Relaxed structures: HfZrO4

In HfZrO4, every O atom was replaced by S or Se. Each began in the structure of HfZrO4, and the atoms and the lattice relaxed within its symmetry.

HfZrS4 (P-4m2), unstable to distortion according to a learned potential, relaxed in PBEsol (VASP):
{"group": "P-4m2", "cell": {"a": 4.347, "c": 6.299}, "sites": [["Hf", "1c", 0.5, 0.5, 0.5], ["S", "2g", 0, 0.5, 0.2982], ["S", "2g", 0, 0.5, 0.7943], ["Zr", "1a", 0, 0, 0]]}

HfZrSe4 (P-4m2), unstable to distortion according to a learned potential, relaxed in PBEsol (VASP):
{"group": "P-4m2", "cell": {"a": 4.572, "c": 6.625}, "sites": [["Hf", "1c", 0.5, 0.5, 0.5], ["Se", "2g", 0, 0.5, 0.2962], ["Se", "2g", 0, 0.5, 0.7929], ["Zr", "1a", 0, 0, 0]]}
